Orthorhombic CaFe4Al8 from first principles

The starting structure is Materials Project mp-1104462.

Method
VASP relaxed the atoms and the lattice in PBE, with PBE PAW potentials (Al, Ca_pv, Fe_pv), a 520 eV cutoff, Gaussian smearing of 0.1 eV and 6×6×2 k-points along the computed cell's own vectors. The spins are collinear and spin–orbit coupling is left out, so no moment has an orbital part. An atom's moment is the part within a sphere round it, so the atoms' moments needn't add up to the cell's. In a test, such moments on V to Ni lay typically 0.2 to 0.4 μB from measured ordered moments. In a test, a search of spin orders like the one below ended with antiparallel spins for three in four known antiferromagnets, and with parallel ones for seven in eight ferromagnets.

Computing times, on virtual CPUs of a shared server
Method | k-points | Work | Runs | Total CPU time
PBE (VASP) | 6×6×2 | 1 cell of 26 atoms, relaxed | 8 | 4.6 h
A total includes any relaxation, mostly from another method's geometry, and further runs for band edges, spin states, other properties or references, whose cells and meshes can differ.

The relaxed crystal lies within 0.1 Å of the higher symmetry I4/mmm. In a test of crystals so near a higher symmetry, about one in twenty had stopped over 1 meV per atom short of its minimum. The PBE formation energy is against the pure elements, each relaxed by the same method, and has no fitted corrections. In a test on known compounds, such values lay typically 0.05 eV per atom from measured enthalpies, and over 0.18 in one case of ten. It doesn't show whether the crystal is stable against other compounds.

Structure
The crystal is orthorhombic (Fmm2). Its 26-atom cell in extended XYZ format, in Å:
26
Lattice="0 0 5.0423 4.3599 -4.3599 2.5211 8.7187 8.7187 0" pbc="T T T"
Al 4.355 -1.404 2.521
Al 4.355 1.409 2.521
Al 5.769 -0.005 5.042
Al 2.955 -0.005 5.042
Al 4.364 2.403 5.042
Al 4.36 -2.401 5.042
Al 1.959 0.001 2.521
Al 6.763 0.004 2.521
Al 8.714 2.955 5.042
Al 8.715 5.768 5.042
Al 10.128 4.355 2.521
Al 7.315 4.354 2.521
Al 8.724 6.762 2.521
Al 8.72 1.958 2.521
Al 6.318 4.36 5.042
Al 11.122 4.364 5.042
Ca 0.004 0.004 0
Ca 4.363 4.363 2.521
Fe 2.177 2.177 3.797
Fe 2.177 2.177 1.245
Fe 10.898 6.538 1.261
Fe 10.898 6.538 3.782
Fe 6.536 6.536 1.276
Fe 6.536 6.536 3.766
Fe 6.538 2.179 3.782
Fe 6.538 2.179 1.261

Spin moments in μB, in the same order of atoms:
PBE: −0.02 0.00 0.00 −0.02 0.00 −0.02 −0.02 0.00 0.02 0.00 0.00 0.02 0.00 0.02 0.02 0.00 −0.02 0.02 1.52 1.52 1.50 1.50 −1.52 −1.52 −1.50 −1.50

Results
Property | Method and value
Net spin moment of the 26-atom cell | PBE gives 0.00 μB
Formation energy | PBE gives −0.353 eV/atom
Volume | PBE gives 14.74 Å³ per atom

In PBE the state given has antiparallel spins that cancel, and no gap or one of under 0.1 eV. Its spins started with sizes of 3 μB on Fe. The cell was doubled to hold this order. The crystal was first relaxed from a start with parallel spins, and two other patterns of signs were then tried at that geometry. The lower lay 1 meV per atom of Fe below the first state, so it was relaxed in its turn and is the one given. The first had parallel spins, with a net moment of 11.76 μB for this cell. So small a difference leaves the true order open. The relaxation kept the symmetry of the atoms and their starting spins. Any distortions of under 0.02 Å were then averaged out. The crystal started in the space group I4/mmm and ended in Fmm2. That change may belong to this one state at 0 K, and need not be seen in a sample.